Relaxed structures from a DFT study of Hf on Si's site in GeSi (F-43m)

They can include metastable forms and reference structures, such as a clean host or a free molecule. Learned potentials proposed many of the starting structures, and made any amorphous part.

A periodic cell (Ge27HfSi26), relaxed in r2SCAN:
54
Lattice="-8.3202 0 8.3202 0 8.3202 8.3202 -8.3202 8.3202 0" pbc="T T T"
Ge -0.059 2.706 2.701
Ge -2.841 5.582 2.747
Si -4.193 4.167 4.127
Si -6.974 6.936 4.067
Si -9.742 9.706 4.138
Ge -2.808 2.773 5.512
Ge -5.573 5.582 5.479
Ge -8.349 8.291 5.498
Ge -0.056 5.616 5.608
Ge -5.538 11.057 5.553
Si -6.913 4.186 6.898
Si -9.717 6.922 6.921
Si -4.181 6.939 6.897
Si -12.5 9.706 6.898
Si -6.966 9.674 6.902
Si -9.726 12.451 6.916
Ge -5.618 2.704 8.262
Ge -8.335 5.519 8.303
Ge -2.715 5.616 8.264
Ge -11.14 8.291 8.29
Ge -5.558 8.31 8.305
Ge -2.732 11.044 8.326
Ge -8.337 11.063 8.304
Ge -5.56 13.806 8.269
Ge -16.384 8.406 8.574
Si -12.396 12.523 9.62
Si -9.742 4.188 9.725
Si -12.571 6.936 9.665
Si -6.958 6.922 9.681
Si -9.736 9.672 9.674
Si -4.16 9.689 9.698
Si -6.953 12.458 9.687
Si -9.656 15.277 9.678
Ge -14.231 8.323 10.726
Hf -14.092 10.935 10.868
Ge -5.545 5.572 11.096
Ge -8.334 8.308 11.083
Ge -11.086 11.052 11.106
Ge -5.566 11.065 11.073
Ge -8.371 13.807 11.079
Ge -11.097 16.599 11.069
Si -9.741 6.938 12.46
Si -12.495 9.491 12.465
Si -6.94 9.688 12.479
Si -9.705 12.423 12.504
Si -12.465 15.235 12.496
Si -15.346 12.526 12.561
Ge -8.313 11.044 13.907
Ge -11.092 13.818 13.869
Ge -13.89 16.598 13.864
Ge -11.008 8.33 13.952
Si -12.457 12.423 15.255
Si -15.283 15.276 15.305
Si -9.564 9.624 15.396

A periodic cell (Ge27HfSi26, charge -2), relaxed in r2SCAN:
54
Lattice="-8.3202 0 8.3202 0 8.3202 8.3202 -8.3202 8.3202 0" pbc="T T T"
Si -4.189 4.175 4.132
Si -6.961 6.954 4.061
Si -9.73 9.72 4.142
Ge -2.8 2.778 5.521
Ge -5.587 5.575 5.49
Ge -8.351 8.278 5.504
Ge -0.062 5.662 5.619
Ge -5.595 11.032 5.578
Si -6.902 4.156 6.916
Si -9.727 6.899 6.906
Si -4.182 6.959 6.879
Si -12.487 9.716 6.914
Si -6.985 9.68 6.906
Si -9.737 12.49 6.922
Ge -8.337 5.506 8.301
Ge -2.726 5.65 8.283
Ge -11.123 8.273 8.287
Ge -5.57 8.309 8.299
Ge -13.957 10.989 8.325
Ge -2.731 11.043 8.322
Ge -8.346 11.075 8.284
Ge -5.533 13.805 8.275
Ge -16.326 8.451 8.631
Si -9.716 9.671 9.648
Si -12.332 12.481 9.603
Si -9.725 4.161 9.74
Si -6.966 6.921 9.68
Si -12.568 6.956 9.68
Si -4.166 9.686 9.697
Si -6.955 12.464 9.682
Si -9.638 15.3 9.698
Ge -14.302 8.334 10.653
Ge -16.624 11.007 11.006
Hf -13.994 11.005 10.968
Ge -5.593 5.521 11.074
Ge -11.148 5.576 11.059
Ge -8.34 8.307 11.076
Ge -11.026 11.005 11.059
Ge -5.567 11.07 11.076
Ge -8.366 13.805 11.099
Ge -11.104 16.602 11.087
Si -12.556 9.498 12.352
Si -9.769 6.968 12.468
Si -6.94 9.682 12.48
Si -9.713 12.396 12.491
Si -12.492 15.201 12.465
Si -15.385 12.52 12.625
Ge -11.106 13.794 13.848
Ge -11.075 8.397 13.899
Ge -8.317 11.042 13.91
Ge -13.868 16.599 13.862
Si -12.469 12.395 15.237
Si -15.258 15.297 15.328
Si -9.571 9.595 15.392

A periodic cell (Ge27HfSi26, charge -2, atomic moments summing to 1 μB), relaxed in r2SCAN:
54
Lattice="-8.3202 0 8.3202 0 8.3202 8.3202 -8.3202 8.3202 0" pbc="T T T"
Ge -0.027 2.665 2.692
Si -4.186 4.171 4.131
Si -6.955 6.937 4.071
Si -9.743 9.712 4.134
Ge -2.801 2.768 5.516
Ge -5.574 5.579 5.496
Ge -8.357 8.279 5.496
Ge -8.321 2.733 5.593
Ge -0.02 5.617 5.603
Ge -5.565 11.019 5.553
Si -6.896 4.171 6.915
Si -9.729 6.904 6.911
Si -4.166 6.947 6.902
Si -12.503 9.721 6.904
Si -6.976 9.676 6.896
Si -9.717 12.463 6.908
Ge -11.047 2.73 8.317
Ge -5.628 2.681 8.3
Ge -8.34 5.509 8.303
Ge -2.707 5.613 8.286
Ge -11.142 8.282 8.285
Ge -5.57 8.313 8.299
Ge -8.34 11.061 8.299
Ge -16.331 8.463 8.634
Si -12.423 12.542 9.605
Si -9.723 4.164 9.745
Si -12.563 6.937 9.687
Si -6.972 6.93 9.674
Si -9.745 9.682 9.667
Si -4.158 9.688 9.696
Si -6.955 12.468 9.684
Si -9.637 15.302 9.677
Ge -14.232 8.326 10.724
Hf -14.035 10.955 10.925
Ge -11.138 5.578 11.065
Ge -5.573 5.584 11.055
Ge -8.342 8.319 11.074
Ge -11.095 11.027 11.073
Ge -5.566 11.072 11.072
Ge -8.372 13.815 11.094
Ge -11.1 16.59 11.081
Si -12.526 9.494 12.435
Si -9.735 6.949 12.474
Si -6.941 9.69 12.485
Si -9.724 12.404 12.482
Si -15.37 12.514 12.536
Si -12.493 15.217 12.471
Ge -11.036 8.365 13.924
Ge -11.112 13.806 13.85
Ge -13.878 16.595 13.868
Si -12.478 12.404 15.239
Si -15.283 15.303 15.327
Si -9.561 9.6 15.398
Ge -13.864 13.817 16.589

A periodic cell (Ge27HfSi26, charge -4), relaxed in r2SCAN:
54
Lattice="-8.3202 0 8.3202 0 8.3202 8.3202 -8.3202 8.3202 0" pbc="T T T"
Ge -5.522 2.864 2.798
Ge -8.33 5.551 2.838
Ge -11.146 8.37 2.88
Si -4.101 4.229 4.217
Si -6.877 6.939 4.175
Si -9.696 9.778 4.189
Ge -8.315 8.316 5.542
Ge -13.748 8.372 5.493
Ge -8.267 2.816 5.564
Ge -5.488 5.611 5.612
Ge -11.007 11.169 5.626
Si -9.682 6.921 6.949
Si -6.937 9.743 6.928
Si -12.438 9.782 6.941
Si -6.831 4.166 6.962
Si -4.086 7.02 6.978
Si -9.652 12.651 6.979
Ge -0.785 7.331 7.521
Ge -8.301 5.503 8.339
Ge -13.8 5.556 8.308
Ge -11.087 8.315 8.319
Ge -5.544 8.358 8.336
Ge -8.317 11.147 8.321
Ge -11.088 2.822 8.37
Ge -14.042 10.871 8.39
Ge -11.082 13.931 8.456
Hf -15.95 8.924 9.004
Si -12.589 12.409 9.646
Si -6.93 6.949 9.707
Si -9.707 9.742 9.704
Si -4.167 9.764 9.743
Si -6.927 12.556 9.71
Si -9.683 4.168 9.805
Si -12.461 6.946 9.758
Si -9.618 15.444 9.885
Ge -14.043 8.351 10.917
Ge -16.572 10.872 10.905
Ge -11.03 5.615 11.15
Ge -8.298 8.356 11.097
Ge -11.158 11.082 11.088
Ge -13.88 13.821 11.075
Si -12.541 9.614 12.422
Si -15.311 12.408 12.362
Si -6.894 9.761 12.48
Si -9.723 12.445 12.488
Si -12.486 15.235 12.468
Si -9.66 7.021 12.555
Ge -13.873 11.085 13.798
Ge -16.497 13.929 13.867
Ge -11.087 13.852 13.872
Ge -10.999 8.503 13.961
Si -12.475 12.449 15.234
Si -15.069 15.439 15.33
Si -9.429 9.859 15.543

A periodic cell (Ge27HfSi26, charge -4, atomic moments summing to 0.9 μB), relaxed in r2SCAN:
54
Lattice="-8.3202 0 8.3202 0 8.3202 8.3202 -8.3202 8.3202 0" pbc="T T T"
Ge -8.243 10.872 2.632
Ge -5.507 2.837 2.81
Ge -8.314 5.545 2.829
Ge -11.12 8.359 2.879
Si -4.1 4.219 4.217
Si -6.869 6.942 4.172
Si -9.699 9.779 4.206
Ge -8.312 8.306 5.546
Ge -13.754 8.361 5.52
Ge -8.272 2.824 5.551
Ge -5.501 5.593 5.606
Ge -11.006 11.173 5.631
Si -6.929 9.726 6.934
Si -12.429 9.78 6.944
Si -6.835 4.151 6.974
Si -9.681 6.913 6.953
Si -4.084 6.99 6.979
Si -9.644 12.628 6.991
Ge -0.837 7.432 7.477
Ge -13.808 5.548 8.324
Ge -8.294 5.506 8.343
Ge -11.084 8.308 8.325
Ge -5.531 8.344 8.339
Ge -8.304 11.129 8.331
Ge -11.09 2.824 8.364
Ge -14.006 10.868 8.401
Ge -11.035 13.958 8.482
Hf -16.001 9.016 8.958
Si -12.567 12.421 9.637
Si -6.919 6.943 9.72
Si -9.699 9.729 9.71
Si -4.149 9.744 9.749
Si -6.909 12.523 9.727
Si -9.665 4.152 9.799
Si -12.46 6.944 9.766
Si -9.525 15.514 9.896
Ge -14.071 8.36 10.883
Ge -11.03 5.593 11.136
Ge -8.296 8.346 11.11
Ge -11.148 11.085 11.079
Ge -13.873 13.809 11.085
Si -12.581 9.641 12.377
Si -15.32 12.42 12.392
Si -6.886 9.746 12.492
Si -9.715 12.456 12.472
Si -12.485 15.239 12.473
Si -9.657 6.99 12.555
Ge -13.879 11.086 13.81
Ge -11.081 8.452 13.875
Ge -11.086 13.849 13.87
Ge -16.475 13.958 13.921
Si -12.486 12.459 15.243
Si -9.595 9.83 15.364
Si -15.061 15.512 15.428

A periodic cell (Ge27HfSi26, charge -3, atomic moments summing to 0.5 μB), relaxed in r2SCAN:
54
Lattice="-8.3202 0 8.3202 0 8.3202 8.3202 -8.3202 8.3202 0" pbc="T T T"
Ge -5.519 2.857 2.803
Ge -8.313 5.557 2.839
Ge -11.14 8.371 2.885
Si -4.103 4.222 4.215
Si -6.875 6.949 4.185
Si -9.692 9.777 4.194
Ge -13.744 8.373 5.5
Ge -8.265 2.821 5.569
Ge -11.079 5.541 5.558
Ge -5.496 5.597 5.607
Ge -8.314 8.321 5.551
Ge -11.012 11.169 5.622
Si -6.931 9.741 6.934
Si -12.435 9.781 6.947
Si -6.836 4.165 6.977
Si -9.679 6.926 6.957
Si -4.097 7.001 6.982
Si -9.65 12.628 6.982
Ge -0.797 7.371 7.511
Ge -8.293 5.518 8.345
Ge -13.799 5.559 8.325
Ge -11.083 8.321 8.324
Ge -5.539 8.359 8.34
Ge -8.308 11.14 8.329
Ge -11.082 2.824 8.371
Ge -14.026 10.874 8.398
Ge -11.077 13.928 8.457
Hf -15.94 8.946 9.012
Si -6.922 6.954 9.716
Si -9.701 9.74 9.708
Si -4.159 9.757 9.748
Si -12.584 12.414 9.654
Si -6.921 12.546 9.717
Si -9.666 4.165 9.797
Si -12.453 6.952 9.762
Si -9.625 15.44 9.889
Ge -14.02 8.364 10.938
Ge -16.566 10.876 10.923
Ge -11.033 5.598 11.141
Ge -8.294 8.36 11.102
Ge -11.141 11.095 11.082
Ge -13.875 13.826 11.081
Si -12.55 9.66 12.409
Si -15.303 12.411 12.368
Si -9.656 7.001 12.541
Si -6.89 9.756 12.487
Si -9.717 12.457 12.487
Si -12.482 15.233 12.474
Ge -13.877 11.096 13.814
Ge -11.058 8.446 13.899
Ge -16.497 13.926 13.872
Si -12.474 12.46 15.239
Si -15.065 15.433 15.322
Si -9.572 9.806 15.395

A periodic cell (Ge27HfSi26, charge -3, atomic moments summing to 1.5 μB), relaxed in r2SCAN:
54
Lattice="-8.3202 0 8.3202 0 8.3202 8.3202 -8.3202 8.3202 0" pbc="T T T"
Ge -8.262 10.905 2.643
Ge -5.498 2.825 2.818
Ge -8.3 5.535 2.834
Ge -11.1 8.364 2.864
Si -4.101 4.22 4.217
Si -6.87 6.954 4.17
Si -9.69 9.775 4.209
Ge -8.269 2.838 5.546
Ge -13.772 8.367 5.542
Ge -11.079 5.542 5.558
Ge -5.494 5.604 5.598
Ge -8.305 8.313 5.553
Ge -11.014 11.172 5.623
Si -6.919 9.726 6.939
Si -6.84 4.171 6.966
Si -9.677 6.924 6.958
Si -4.08 6.996 6.979
Si -12.425 9.776 6.953
Si -9.64 12.605 6.995
Ge -0.863 7.465 7.451
Ge -13.803 5.536 8.337
Ge -8.293 5.518 8.344
Ge -11.078 8.314 8.333
Ge -5.525 8.343 8.345
Ge -8.295 11.12 8.339
Ge -11.094 2.837 8.366
Ge -13.993 10.902 8.383
Ge -11.064 13.914 8.467
Hf -15.989 9.062 8.971
Si -6.914 6.944 9.723
Si -9.694 9.728 9.719
Si -4.141 9.743 9.745
Si -12.565 12.409 9.661
Si -6.902 12.507 9.735
Si -9.675 4.172 9.795
Si -12.464 6.955 9.764
Si -9.582 15.409 9.858
Ge -14.075 8.366 10.879
Ge -11.04 5.604 11.144
Ge -8.289 8.345 11.113
Ge -11.137 11.082 11.089
Ge -13.868 13.817 11.091
Si -12.582 9.647 12.375
Si -15.298 12.408 12.392
Si -6.891 9.744 12.498
Si -9.719 12.465 12.477
Si -12.479 15.244 12.482
Si -9.655 6.997 12.556
Ge -13.869 11.082 13.818
Ge -11.08 8.465 13.875
Ge -16.489 13.915 13.892
Si -12.482 12.465 15.239
Si -9.586 9.863 15.371
Si -15.1 15.41 15.376

A periodic cell (Ge27HfSi26, charge -1, atomic moments summing to 0.5 μB), relaxed in r2SCAN:
54
Lattice="-8.3202 0 8.3202 0 8.3202 8.3202 -8.3202 8.3202 0" pbc="T T T"
Ge -0.023 2.683 2.7
Ge -2.829 5.57 2.743
Si -4.187 4.163 4.132
Si -6.956 6.938 4.068
Si -9.733 9.706 4.145
Ge -2.798 2.768 5.52
Ge -5.577 5.57 5.489
Ge -8.346 8.276 5.503
Ge -0.056 5.639 5.614
Ge -5.562 11.039 5.564
Si -6.901 4.158 6.911
Si -9.715 6.902 6.922
Si -4.177 6.948 6.886
Si -12.49 9.706 6.907
Si -6.971 9.67 6.905
Si -9.723 12.465 6.92
Ge -5.618 2.677 8.296
Ge -8.329 5.497 8.307
Ge -2.712 5.635 8.27
Ge -11.131 8.276 8.292
Ge -5.559 8.305 8.306
Ge -2.726 11.035 8.323
Ge -8.336 11.061 8.3
Ge -5.543 13.806 8.272
Ge -16.349 8.442 8.61
Si -12.368 12.511 9.606
Si -9.728 4.161 9.736
Si -12.566 6.938 9.68
Si -6.956 6.912 9.684
Si -9.729 9.669 9.668
Si -4.156 9.681 9.702
Si -6.951 12.461 9.687
Si -9.635 15.289 9.682
Ge -14.25 8.319 10.704
Hf -14.05 10.97 10.912
Ge -5.557 5.545 11.092
Ge -8.332 8.304 11.081
Ge -11.069 11.032 11.082
Ge -5.564 11.062 11.075
Ge -8.367 13.807 11.094
Ge -11.09 16.592 11.08
Si -12.544 9.488 12.406
Si -9.755 6.95 12.464
Si -6.935 9.681 12.485
Si -9.706 12.401 12.497
Si -12.471 15.217 12.488
Si -15.364 12.519 12.593
Ge -11.046 8.369 13.918
Ge -8.315 11.035 13.914
Ge -11.094 13.799 13.864
Ge -13.878 16.592 13.871
Si -12.462 12.401 15.25
Si -15.277 15.288 15.327
Si -9.568 9.595 15.392

A periodic cell (Ge27HfSi26, charge +1, atomic moments summing to 0.6 μB), relaxed in r2SCAN:
54
Lattice="-8.3202 0 8.3202 0 8.3202 8.3202 -8.3202 8.3202 0" pbc="T T T"
Ge -0.062 2.736 2.699
Ge -2.841 5.59 2.754
Si -4.195 4.159 4.123
Si -6.977 6.922 4.067
Si -9.737 9.691 4.132
Ge -2.808 2.782 5.511
Ge -5.566 5.589 5.479
Ge -8.347 8.298 5.497
Ge -0.059 5.616 5.614
Ge -5.537 11.061 5.556
Si -6.923 4.191 6.891
Si -9.724 6.919 6.914
Si -4.177 6.934 6.902
Si -12.506 9.691 6.901
Si -6.966 9.667 6.903
Si -9.724 12.444 6.918
Ge -5.62 2.735 8.258
Ge -8.34 5.534 8.299
Ge -2.709 5.616 8.261
Ge -11.14 8.299 8.291
Ge -5.555 8.311 8.306
Ge -2.738 11.048 8.324
Ge -8.336 11.063 8.303
Ge -5.566 13.81 8.267
Ge -16.381 8.419 8.579
Si -12.404 12.521 9.611
Si -9.748 4.191 9.714
Si -12.57 6.924 9.66
Si -6.959 6.921 9.679
Si -9.734 9.666 9.674
Si -4.163 9.687 9.697
Si -6.953 12.45 9.687
Si -9.657 15.274 9.676
Ge -14.235 8.325 10.723
Hf -14.045 10.902 10.917
Ge -5.553 5.565 11.09
Ge -8.332 8.309 11.085
Ge -11.083 11.058 11.103
Ge -5.568 11.066 11.072
Ge -8.373 13.81 11.074
Ge -11.101 16.601 11.066
Si -9.737 6.934 12.462
Si -12.475 9.474 12.484
Si -6.942 9.686 12.478
Si -9.71 12.425 12.506
Si -12.472 15.231 12.489
Si -15.356 12.522 12.556
Ge -8.316 11.049 13.901
Ge -11.099 13.829 13.862
Ge -13.896 16.6 13.861
Ge -10.992 8.323 13.967
Si -12.456 12.425 15.252
Si -15.287 15.273 15.305
Si -9.558 9.628 15.401

A periodic cell (Ge27HfSi26, charge +2), relaxed in r2SCAN:
54
Lattice="-8.3202 0 8.3202 0 8.3202 8.3202 -8.3202 8.3202 0" pbc="T T T"
Hf -8.055 8.626 2.497
Ge -2.799 5.559 2.804
Si -4.197 4.153 4.149
Si -6.879 6.891 4.205
Si -9.807 9.747 4.268
Ge -2.773 8.313 5.538
Ge -5.523 5.505 5.613
Ge -0.032 5.561 5.572
Ge -8.315 8.335 5.587
Ge -2.879 2.844 5.652
Si -9.7 6.906 6.926
Si -4.171 6.963 6.942
Si -6.911 9.737 6.945
Si -6.977 4.113 6.969
Si -12.52 9.597 6.98
Si -9.697 12.473 6.971
Ge -8.198 0.122 8.228
Ge -11.089 2.78 8.313
Ge -8.327 5.547 8.341
Ge -2.846 5.501 8.292
Ge -13.858 5.567 8.315
Ge -11.049 8.29 8.332
Ge -5.562 8.322 8.337
Ge -13.877 11.061 8.328
Ge -8.318 11.085 8.345
Si -9.759 4.193 9.713
Si -12.452 6.925 9.705
Si -6.936 6.927 9.718
Si -9.695 9.695 9.72
Si -4.168 9.735 9.688
Si -6.914 12.492 9.691
Si -9.756 15.196 9.671
Si -12.519 12.426 9.764
Ge -13.789 8.456 10.959
Ge -8.337 2.921 11.123
Ge -8.325 8.301 11.103
Ge -2.808 8.337 11.093
Ge -11.074 11.072 11.109
Ge -5.57 11.081 11.093
Ge -8.325 13.836 11.109
Ge -13.877 13.872 11.112
Si -9.716 6.926 12.488
Si -12.464 9.707 12.502
Si -6.939 9.69 12.474
Si -15.253 12.518 12.542
Si -9.715 12.468 12.496
Si -12.458 15.224 12.485
Ge -5.548 8.288 13.827
Ge -13.854 11.104 13.87
Ge -8.324 11.073 13.851
Ge -11.089 13.852 13.875
Si -9.732 9.707 15.23
Si -15.247 15.24 15.223
Si -12.479 12.486 15.261

A periodic cell (Ge27HfSi26, charge +1, atomic moments summing to 0.6 μB), relaxed in r2SCAN:
54
Lattice="-8.3202 0 8.3202 0 8.3202 8.3202 -8.3202 8.3202 0" pbc="T T T"
Hf -8.076 8.595 2.528
Si -4.149 4.176 4.123
Si -6.844 6.883 4.181
Si -9.763 9.763 4.231
Ge -2.827 2.833 5.609
Ge -5.499 5.505 5.589
Ge -8.295 8.317 5.57
Si -6.92 4.12 6.949
Si -9.678 6.905 6.919
Si -4.132 6.966 6.913
Si -6.884 9.734 6.912
Si -9.658 12.491 6.931
Si -12.491 9.667 6.955
Ge -8.152 0.131 8.26
Ge -11.047 2.78 8.286
Ge -8.287 5.534 8.314
Ge -2.808 5.502 8.275
Ge -13.829 5.572 8.291
Ge -11.046 8.304 8.298
Ge -5.523 8.323 8.309
Ge -13.889 11.041 8.345
Ge -8.285 11.087 8.31
Si -9.721 15.191 9.641
Si -9.71 4.185 9.7
Si -12.442 6.95 9.686
Si -6.902 6.931 9.689
Si -9.673 9.703 9.687
Si -4.125 9.734 9.667
Si -12.487 12.436 9.706
Si -6.883 12.491 9.67
Ge -13.812 8.462 10.921
Ge -8.246 2.854 11.027
Ge -11.079 5.574 11.079
Ge -8.287 8.313 11.069
Ge -2.784 8.317 11.08
Ge -11.061 11.075 11.074
Ge -5.521 11.086 11.07
Ge -8.293 13.818 11.084
Ge -13.844 13.856 11.075
Si -9.68 6.945 12.461
Si -12.451 9.694 12.457
Si -6.903 9.703 12.455
Si -15.237 12.506 12.486
Si -9.686 12.456 12.472
Si -12.449 15.226 12.467
Ge -11.062 8.327 13.836
Ge -13.828 11.099 13.828
Ge -8.287 11.077 13.844
Ge -11.06 13.847 13.85
Ge -13.834 16.626 13.827
Ge -8.298 5.569 13.857
Si -9.681 9.694 15.225
Si -12.458 12.482 15.238
Si -15.223 15.267 15.218

A periodic cell (Ge27HfSi26, charge +1, atomic moments summing to 0.7 μB), relaxed in r2SCAN:
54
Lattice="-8.3202 0 8.3202 0 8.3202 8.3202 -8.3202 8.3202 0" pbc="T T T"
Ge -5.5 8.122 2.78
Ge -0.289 2.868 2.885
Si -4.156 4.138 4.131
Si -6.941 6.868 4.149
Si -9.768 9.623 4.196
Ge -2.752 2.783 5.534
Ge -5.522 5.558 5.512
Ge -8.308 8.274 5.527
Ge -5.554 11.029 5.491
Si -6.957 4.182 6.827
Si -12.41 9.619 6.838
Si -9.708 6.889 6.894
Si -4.131 6.916 6.922
Si -6.934 9.668 6.907
Si -9.676 12.473 6.934
Ge -5.395 2.871 7.991
Ge -8.315 5.521 8.291
Ge -11.075 8.272 8.297
Ge -5.538 8.294 8.295
Ge -2.775 11.045 8.27
Ge -8.304 11.064 8.304
Ge -11 13.931 8.32
Ge -16.35 8.561 8.577
Si -9.78 4.183 9.647
Si -12.445 12.472 9.639
Si -12.453 6.862 9.662
Si -6.939 6.91 9.671
Si -9.699 9.666 9.673
Si -4.157 9.681 9.683
Si -6.921 12.456 9.684
Si -9.586 15.339 9.688
Hf -14.756 10.321 10.167
Ge -5.571 5.498 11.04
Ge -11.092 5.558 11.087
Ge -8.313 8.294 11.072
Ge -2.787 8.272 11.059
Ge -11.113 11.029 11.053
Ge -5.539 11.068 11.068
Ge -8.33 13.829 11.062
Si -9.72 12.433 12.44
Si -12.485 15.187 12.439
Si -9.686 6.917 12.481
Si -12.451 9.592 12.474
Si -6.923 9.679 12.452
Si -15.293 12.471 12.484
Ge -8.335 11.045 13.832
Ge -11.096 13.818 13.829
Ge -13.867 16.588 13.819
Ge -11.012 8.316 13.919
Ge -16.61 13.925 13.928
Si -12.487 12.432 15.203
Si -9.586 9.648 15.343
Si -15.244 15.336 15.339
Ge -13.865 13.828 16.593

A periodic cell (Ge27HfSi26), relaxed in r2SCAN:
54
Lattice="-8.3202 0 8.3202 0 8.3202 8.3202 -8.3202 8.3202 0" pbc="T T T"
Ge -2.725 2.71 0.041
Ge -5.513 5.507 0.031
Ge -5.543 2.75 2.793
Ge -8.312 5.509 2.821
Ge -2.85 5.59 2.766
Ge -8.39 11.162 3.056
Si -6.926 7.023 4.075
Si -4.167 4.154 4.175
Si -9.746 9.655 4.24
Ge -5.575 5.593 5.49
Ge -2.853 8.303 5.484
Ge -8.299 2.708 5.612
Ge -11.084 5.507 5.577
Ge -8.306 8.274 5.584
Ge -5.52 11.041 5.567
Ge -11.099 11.075 5.566
Ge -8.321 13.864 5.577
Si -6.869 4.154 6.943
Si -4.168 6.913 6.937
Si -12.425 9.657 6.919
Si -9.687 6.879 6.973
Si -6.933 9.691 6.959
Si -9.702 12.463 6.96
Ge -5.54 8.297 8.335
Ge -8.314 11.076 8.347
Ge -13.611 11.163 8.278
Ge -11.085 13.865 8.339
Ge -8.377 16.41 8.281
Ge -8.282 5.494 8.372
Ge -11.076 8.275 8.354
Hf -7.449 1.931 9.219
Si -6.92 6.927 9.739
Si -12.581 7.023 9.736
Si -9.701 9.691 9.728
Si -4.154 9.678 9.736
Si -6.928 12.465 9.731
Si -9.729 15.184 9.749
Si -9.711 4.156 9.788
Si -12.405 12.518 9.767
Ge -14.155 8.537 10.822
Ge -8.321 8.298 11.12
Ge -11.091 11.045 11.14
Ge -13.865 13.849 11.118
Ge -11.088 16.609 11.113
Si -12.601 9.64 12.373
Si -9.719 6.912 12.489
Si -6.918 9.679 12.505
Si -9.691 12.432 12.532
Si -12.47 15.232 12.512
Si -15.216 12.515 12.578
Ge -13.868 16.608 13.897
Si -9.733 9.588 15.247
Si -12.448 12.43 15.288
Si -15.23 15.18 15.255

A periodic cell (Ge27HfSi26), relaxed in r2SCAN:
54
Lattice="-8.3202 0 8.3202 0 8.3202 8.3202 -8.3202 8.3202 0" pbc="T T T"
Ge -2.687 2.702 0.039
Ge -5.502 2.742 2.79
Ge -8.264 5.504 2.823
Ge -11.043 8.282 2.801
Ge -8.332 11.153 3.06
Si -6.876 7.023 4.066
Si -4.129 4.156 4.165
Si -9.701 9.654 4.243
Ge -5.532 5.591 5.483
Ge -8.251 2.701 5.606
Ge -11.03 5.492 5.582
Ge -13.814 8.283 5.575
Ge -8.262 8.263 5.579
Ge -5.474 11.04 5.57
Ge -11.058 11.084 5.556
Si -6.816 4.147 6.937
Si -4.13 6.913 6.929
Si -12.369 9.654 6.915
Si -9.641 6.873 6.973
Si -6.891 9.683 6.954
Si -9.659 12.463 6.953
Ge -5.499 8.291 8.334
Ge -8.274 11.068 8.339
Ge -13.558 11.15 8.282
Ge -11.043 13.865 8.327
Ge -8.313 16.402 8.307
Ge -13.79 5.505 8.352
Ge -8.24 5.482 8.37
Ge -11.032 8.264 8.353
Hf -7.473 2.009 9.146
Si -6.874 6.912 9.738
Si -12.543 7.023 9.738
Si -9.657 9.683 9.726
Si -4.111 9.668 9.738
Si -6.887 12.458 9.726
Si -9.676 4.149 9.793
Si -12.353 12.516 9.764
Si -9.688 15.174 9.754
Ge -14.12 8.556 10.809
Ge -11.129 5.591 11.085
Ge -8.275 8.29 11.115
Ge -11.044 11.039 11.14
Ge -13.812 13.846 11.123
Si -12.557 9.641 12.376
Si -9.68 6.913 12.485
Si -6.873 9.667 12.504
Si -9.642 12.424 12.529
Si -12.417 15.219 12.52
Si -15.17 12.517 12.584
Ge -11.13 8.304 13.802
Ge -16.603 13.869 13.895
Si -9.685 9.576 15.248
Si -12.407 12.426 15.292
Si -15.181 15.178 15.253

A periodic cell (Ge27HfSi26), relaxed in r2SCAN:
54
Lattice="-8.3202 0 8.3202 0 8.3202 8.3202 -8.3202 8.3202 0" pbc="T T T"
Hf -8.211 8.498 2.659
Si -4.17 4.192 4.138
Si -6.844 6.867 4.201
Si -9.81 9.76 4.267
Ge -8.295 2.766 5.581
Ge -2.845 2.846 5.622
Ge -5.537 5.482 5.631
Ge -13.836 8.324 5.551
Ge -8.327 8.292 5.604
Si -4.155 6.97 6.921
Si -6.915 9.736 6.924
Si -9.676 12.511 6.94
Si -6.874 4.066 7.034
Si -9.698 6.889 6.954
Si -12.517 9.741 6.984
Ge -11.067 2.783 8.319
Ge -8.294 5.508 8.331
Ge -2.844 5.495 8.295
Ge -13.856 5.588 8.311
Ge -11.075 8.323 8.291
Ge -5.553 8.322 8.324
Ge -8.316 11.092 8.323
Ge -16.473 8.497 8.358
Ge -14.003 10.874 8.51
Si -9.756 15.173 9.649
Si -9.722 4.185 9.739
Si -6.934 6.932 9.713
Si -12.486 7.002 9.696
Si -9.71 9.712 9.705
Si -4.154 9.73 9.692
Si -12.542 12.414 9.663
Si -6.912 12.496 9.688
Ge -13.913 8.554 10.858
Ge -8.256 2.785 11.022
Ge -11.115 5.601 11.085
Ge -8.311 8.332 11.091
Ge -2.834 8.294 11.113
Ge -11.102 11.101 11.081
Ge -5.549 11.09 11.093
Ge -13.866 13.836 11.075
Ge -8.325 13.802 11.114
Si -12.496 9.703 12.443
Si -9.709 6.962 12.479
Si -6.925 9.707 12.494
Si -9.706 12.438 12.505
Si -15.281 12.501 12.483
Si -12.496 15.212 12.492
Ge -11.096 8.352 13.847
Ge -13.859 11.109 13.837
Ge -8.31 5.593 13.873
Ge -11.087 13.838 13.873
Si -9.696 9.688 15.264
Si -12.489 12.479 15.267
Si -15.254 15.308 15.26
